Relaxed structures: HfTi3Si4

The amount of Al in HfTi3Si4 was varied, by putting it in place of one Si atom (site 1 of 4) in cells of 32, 16 and 8 atoms. In each cell the atoms and the lattice relaxed.

Al substituting for Si (site 1 of 4) in HfTi3Si4 (Pm), 6.25% Al, relaxed in r2SCAN (VASP):
32
Lattice="-5.0473 0 -6.6032 5.1072 0 -6.6488 -5.0773 -7.3504 0.0228" pbc="T T T"
Hf -4.365 -5.513 -12.071
Ti -1.862 -3.633 -11.118
Si -4.309 -7.349 -10.14
Si -4.309 -3.677 -10.14
Si -5.792 -5.513 -9.613
Si -0.707 -1.831 -9.626
Ti -3.142 -1.843 -8.763
Ti 1.935 -1.832 -8.785
Ti -3.221 -5.513 -8.73
Ti -5.687 -7.339 -7.77
Ti -5.687 -3.687 -7.77
Ti -0.599 -3.624 -7.761
Si -3.203 -3.667 -6.961
Si 1.88 -3.679 -6.993
Si 1.874 -0.008 -6.984
Si -8.274 -7.347 -6.947
Si -1.775 -5.513 -6.394
Si -1.785 -1.832 -6.356
Si 3.293 -1.843 -6.379
Si -6.853 -5.513 -6.301
Hf -4.374 -5.513 -5.453
Hf 0.683 -1.841 -5.464
Hf -4.394 -1.834 -5.441
Ti -1.873 -7.345 -4.481
Ti -1.873 -3.68 -4.481
Ti -1.892 -0.043 -4.492
Si -4.339 -3.676 -3.504
Si 0.739 0.001 -3.526
Al -5.856 -5.513 -2.955
Si -0.737 -1.844 -3
Ti -3.145 -5.513 -2.136
Ti -0.629 -0.052 -1.135

Al substituting for Si (site 1 of 4) in HfTi3Si4 (Pm), 6.25% Al, relaxed in PBEsol (VASP):
32
Lattice="-5.0193 0 -6.5539 5.0841 0 -6.6032 -5.0517 -7.3243 0.0246" pbc="T T T"
Hf -4.332 -5.493 -11.981
Ti -1.845 -3.618 -11.041
Si -4.274 -7.323 -10.062
Si -4.274 -3.664 -10.062
Si -0.709 -1.824 -9.555
Si -5.767 -5.493 -9.541
Ti -3.208 -5.493 -8.662
Ti -3.125 -1.837 -8.698
Ti 1.926 -1.825 -8.722
Ti -5.659 -7.314 -7.712
Ti -5.659 -3.673 -7.712
Ti -0.596 -3.609 -7.704
Si -8.238 -7.321 -6.9
Si -3.192 -3.654 -6.916
Si 1.865 -3.666 -6.95
Si 1.859 -0.008 -6.94
Si -6.808 -5.493 -6.253
Si -1.756 -5.493 -6.347
Si -1.767 -1.826 -6.311
Si 3.285 -1.836 -6.335
Hf -4.344 -5.493 -5.409
Hf -4.365 -1.828 -5.398
Hf 0.687 -1.834 -5.423
Ti -1.859 -7.32 -4.451
Ti -1.859 -3.667 -4.451
Ti -1.878 -0.044 -4.462
Si -4.308 -7.323 -3.473
Si -4.308 -3.664 -3.473
Si -0.741 -1.838 -2.977
Al -5.838 -5.493 -2.929
Ti -3.13 -5.493 -2.119
Ti -0.628 -0.053 -1.126

Al substituting for Si (site 1 of 4) in HfTi3Si4 (Pm), 12.5% Al, relaxed in r2SCAN (VASP):
16
Lattice="-5.095 -3.6868 0.0223 5.095 -3.6868 -0.0223 -0.0293 -3.6868 6.6346" pbc="T T T"
Si -1.806 -5.53 0.217
Si -1.81 -1.843 0.32
Hf 0.682 -1.843 1.144
Hf 0.655 -5.53 1.162
Ti -1.924 -3.733 2.124
Ti 3.171 -3.64 2.102
Si 0.704 -7.38 3.1
Si 0.704 -3.681 3.1
Si -0.768 -5.53 3.617
Al 4.28 -5.53 3.623
Ti -3.181 -5.53 4.497
Ti 1.803 -5.53 4.505
Ti -0.658 -7.316 5.498
Ti -0.658 -3.744 5.498
Si -3.261 -7.36 6.296
Si 1.834 -7.387 6.274

Al substituting for Si (site 1 of 4) in HfTi3Si4 (Pm), 12.5% Al, relaxed in PBEsol (VASP):
16
Lattice="-5.0698 -3.6729 0.0246 5.0698 -3.6729 -0.0246 -0.0323 -3.6729 6.588" pbc="T T T"
Si -1.79 -5.509 0.213
Si -1.793 -1.836 0.321
Hf 0.686 -1.836 1.138
Hf 0.656 -5.509 1.156
Ti -1.914 -3.721 2.107
Ti 3.155 -3.625 2.082
Si 0.707 -7.353 3.082
Si 0.707 -3.665 3.082
Si -0.774 -5.509 3.592
Al 4.244 -5.509 3.598
Ti -3.168 -5.509 4.466
Ti 1.785 -5.509 4.475
Ti -0.659 -7.285 5.46
Ti -0.659 -3.733 5.46
Si 1.815 -7.36 6.223
Si -3.255 -7.332 6.247

Al substituting for Si (site 1 of 4) in HfTi3Si4 (Pm), 25% Al, relaxed in r2SCAN (VASP):
8
Lattice="0 -3.6868 0 -5.127 0 0.0134 0.0176 0 -6.7049" pbc="T T T"
Si -1.788 -1.843 -6.444
Hf -4.425 -1.843 -5.529
Ti -1.925 0 -4.607
Si -4.395 0 -3.557
Al -0.795 -1.843 -3.045
Ti -3.26 -1.843 -2.125
Ti -0.611 0 -1.121
Si -3.238 0 -0.338

Al substituting for Si (site 1 of 4) in HfTi3Si4 (Pm), 25% Al, relaxed in PBEsol (VASP):
8
Lattice="0 -3.6727 0 -5.102 0 0.0142 0.0187 0 -6.6585" pbc="T T T"
Si -1.77 -1.836 -6.399
Hf -4.397 -1.836 -5.488
Ti -1.915 0 -4.579
Si -4.366 0 -3.528
Al -0.803 -1.836 -3.021
Ti -3.249 -1.836 -2.109
Ti -0.608 0 -1.112
Si -3.227 0 -0.341
